Relaxed structures: Ge3S4Se2

In Ge3S4Se2, every Ge atom was replaced by Ti, Mo or Pt. Each began in the structure of Ge3S4Se2, and the atoms and the lattice relaxed within its symmetry.

Ge3S4Se2 (P3m1), relaxed in r2SCAN+rVV10 (our DFT code):
{"group": "P3m1", "cell": {"a": 3.475, "c": 17.949}, "sites": [["Ge", "1a", 0, 0, 0.3364], ["Ge", "1a", 0, 0, 0.6604], ["Ge", "1a", 0, 0, 0.9982], ["S", "1b", "1/3", "2/3", 0.4123], ["S", "1c", "2/3", "1/3", 0.2601], ["S", "1c", "2/3", "1/3", 0.5839], ["S", "1c", "2/3", "1/3", 0.9217], ["Se", "1b", "1/3", "2/3", 0.0824], ["Se", "1b", "1/3", "2/3", 0.7446]]}

Ge3S4Se2 (P3m1), relaxed in rev-vdW-DF2 (CP2K):
{"group": "P3m1", "cell": {"a": 3.527, "c": 17.625}, "sites": [["Ge", "1a", 0, 0, 0.3378], ["Ge", "1a", 0, 0, 0.6583], ["Ge", "1a", 0, 0, 0.998], ["S", "1b", "1/3", "2/3", 0.4168], ["S", "1c", "2/3", "1/3", 0.2584], ["S", "1c", "2/3", "1/3", 0.5789], ["S", "1c", "2/3", "1/3", 0.9182], ["Se", "1b", "1/3", "2/3", 0.0865], ["Se", "1b", "1/3", "2/3", 0.7472]]}

Ti3S4Se2 (P3m1), relaxed in r2SCAN+rVV10 (our DFT code):
{"group": "P3m1", "cell": {"a": 3.449, "c": 17.65}, "sites": [["S", "1b", "1/3", "2/3", 0.4155], ["S", "1c", "2/3", "1/3", 0.2577], ["S", "1c", "2/3", "1/3", 0.5816], ["S", "1c", "2/3", "1/3", 0.9197], ["Se", "1b", "1/3", "2/3", 0.0867], ["Se", "1b", "1/3", "2/3", 0.7485], ["Ti", "1a", 0, 0, 0.3366], ["Ti", "1a", 0, 0, 0.6577], ["Ti", "1a", 0, 0, 0.996]]}

Ti3S4Se2 (P3m1), relaxed in rev-vdW-DF2 (CP2K):
{"group": "P3m1", "cell": {"a": 3.431, "c": 17.478}, "sites": [["S", "1b", "1/3", "2/3", 0.4178], ["S", "1c", "2/3", "1/3", 0.2567], ["S", "1c", "2/3", "1/3", 0.5787], ["S", "1c", "2/3", "1/3", 0.9182], ["Se", "1b", "1/3", "2/3", 0.0895], ["Se", "1b", "1/3", "2/3", 0.7499], ["Ti", "1a", 0, 0, 0.3372], ["Ti", "1a", 0, 0, 0.6562], ["Ti", "1a", 0, 0, 0.9959]]}

Mo3S4Se2 (P3m1), unstable to distortion according to a learned potential, relaxed in r2SCAN+rVV10 (our DFT code):
{"group": "P3m1", "cell": {"a": 3.239, "c": 18.52}, "sites": [["Mo", "1a", 0, 0, 0.338], ["Mo", "1a", 0, 0, 0.657], ["Mo", "1a", 0, 0, 0.997], ["S", "1b", "1/3", "2/3", 0.421], ["S", "1c", "2/3", "1/3", 0.2549], ["S", "1c", "2/3", "1/3", 0.5752], ["S", "1c", "2/3", "1/3", 0.915], ["Se", "1b", "1/3", "2/3", 0.091], ["Se", "1b", "1/3", "2/3", 0.751]]}

Mo3S4Se2 (P3m1), unstable to distortion according to a learned potential, relaxed in rVV10 (our DFT code):
{"group": "P3m1", "cell": {"a": 3.282, "c": 18.562}, "sites": [["Mo", "1a", 0, 0, 0.338], ["Mo", "1a", 0, 0, 0.6565], ["Mo", "1a", 0, 0, 0.9968], ["S", "1b", "1/3", "2/3", 0.422], ["S", "1c", "2/3", "1/3", 0.2538], ["S", "1c", "2/3", "1/3", 0.5738], ["S", "1c", "2/3", "1/3", 0.9139], ["Se", "1b", "1/3", "2/3", 0.0927], ["Se", "1b", "1/3", "2/3", 0.7525]]}

Mo3S4Se2 (P3m1), unstable to distortion according to a learned potential, relaxed in rev-vdW-DF2 (CP2K):
{"group": "P3m1", "cell": {"a": 3.231, "c": 18.468}, "sites": [["Mo", "1a", 0, 0, 0.3394], ["Mo", "1a", 0, 0, 0.6553], ["Mo", "1a", 0, 0, 0.9965], ["S", "1b", "1/3", "2/3", 0.4237], ["S", "1c", "2/3", "1/3", 0.2548], ["S", "1c", "2/3", "1/3", 0.5723], ["S", "1c", "2/3", "1/3", 0.9133], ["Se", "1b", "1/3", "2/3", 0.0929], ["Se", "1b", "1/3", "2/3", 0.7517]]}

Pt3S4Se2 (P3m1), relaxed in rVV10 (our DFT code):
{"group": "P3m1", "cell": {"a": 3.689, "c": 15.244}, "sites": [["Pt", "1a", 0, 0, 0.338], ["Pt", "1a", 0, 0, 0.6581], ["Pt", "1a", 0, 0, 0.9982], ["S", "1b", "1/3", "2/3", 0.4175], ["S", "1c", "2/3", "1/3", 0.2585], ["S", "1c", "2/3", "1/3", 0.5773], ["S", "1c", "2/3", "1/3", 0.9171], ["Se", "1b", "1/3", "2/3", 0.0878], ["Se", "1b", "1/3", "2/3", 0.7476]]}

Pt3S4Se2 (P3m1), relaxed in rev-vdW-DF2 (CP2K):
{"group": "P3m1", "cell": {"a": 3.647, "c": 15.002}, "sites": [["Pt", "1a", 0, 0, 0.3388], ["Pt", "1a", 0, 0, 0.6562], ["Pt", "1a", 0, 0, 0.9982], ["S", "1b", "1/3", "2/3", 0.4192], ["S", "1c", "2/3", "1/3", 0.2587], ["S", "1c", "2/3", "1/3", 0.5752], ["S", "1c", "2/3", "1/3", 0.917], ["Se", "1b", "1/3", "2/3", 0.0894], ["Se", "1b", "1/3", "2/3", 0.7474]]}

Ti3S4Se2 (P3m1), held on the lattice of Ge3S4Se2, relaxed in r2SCAN+rVV10 (our DFT code):
{"group": "P3m1", "cell": {"a": 3.475, "c": 17.952}, "sites": [["S", "1b", "1/3", "2/3", 0.4139], ["S", "1c", "2/3", "1/3", 0.2596], ["S", "1c", "2/3", "1/3", 0.5833], ["S", "1c", "2/3", "1/3", 0.9214], ["Se", "1b", "1/3", "2/3", 0.0849], ["Se", "1b", "1/3", "2/3", 0.7467], ["Ti", "1a", 0, 0, 0.3367], ["Ti", "1a", 0, 0, 0.6576], ["Ti", "1a", 0, 0, 0.9959]]}

Ti3S4Se2 (P3m1), held on the lattice of Ge3S4Se2, relaxed in rVV10 (our DFT code):
{"group": "P3m1", "cell": {"a": 3.551, "c": 17.744}, "sites": [["S", "1b", "1/3", "2/3", 0.4146], ["S", "1c", "2/3", "1/3", 0.2586], ["S", "1c", "2/3", "1/3", 0.5823], ["S", "1c", "2/3", "1/3", 0.9209], ["Se", "1b", "1/3", "2/3", 0.0868], ["Se", "1b", "1/3", "2/3", 0.7481], ["Ti", "1a", 0, 0, 0.3366], ["Ti", "1a", 0, 0, 0.6566], ["Ti", "1a", 0, 0, 0.9954]]}

Ti3S4Se2 (P3m1), held on the lattice of Ge3S4Se2, relaxed in rev-vdW-DF2 (CP2K):
{"group": "P3m1", "cell": {"a": 3.526, "c": 17.64}, "sites": [["S", "1b", "1/3", "2/3", 0.4153], ["S", "1c", "2/3", "1/3", 0.2596], ["S", "1c", "2/3", "1/3", 0.5815], ["S", "1c", "2/3", "1/3", 0.9209], ["Se", "1b", "1/3", "2/3", 0.0868], ["Se", "1b", "1/3", "2/3", 0.7473], ["Ti", "1a", 0, 0, 0.3374], ["Ti", "1a", 0, 0, 0.6559], ["Ti", "1a", 0, 0, 0.9955]]}
